Relaxed structures: SnGe

Biaxial strain was applied to SnGe in the (11-20) plane. Positive strain is tensile. The atoms and the rest of the lattice relaxed, so that the only stress is the imposed one.

SnGe (P63mc), -1.2% biaxial strain in the (11-20) plane, relaxed in PBE:
{"group": "Cmc2_1", "cell": {"a": 4.417, "b": 7.511, "c": 7.105}, "sites": [["Ge", "4a", 0, 0.3314, 0.0009], ["Sn", "4a", 0, 0.3331, 0.6241]]}

SnGe (P63mc), +1.2% biaxial strain in the (11-20) plane, relaxed in PBE:
{"group": "Cmc2_1", "cell": {"a": 4.358, "b": 7.694, "c": 7.278}, "sites": [["Ge", "4a", 0, 0.335, 0.4996], ["Sn", "4a", 0, 0.3339, 0.1254]]}

SnGe (P63mc), +2.4% biaxial strain in the (11-20) plane, relaxed in PBE:
{"group": "Cmc2_1", "cell": {"a": 4.332, "b": 7.785, "c": 7.364}, "sites": [["Ge", "4a", 0, 0.3363, 0.499], ["Sn", "4a", 0, 0.3345, 0.126]]}

SnGe (P63mc), +2.4% biaxial strain in the (11-20) plane, other dimensions held, relaxed in PBE:
{"group": "Cmc2_1", "cell": {"a": 4.389, "b": 7.785, "c": 7.364}, "sites": [["Ge", "4a", 0, 0.3352, 0.4995], ["Sn", "4a", 0, 0.334, 0.1255]]}
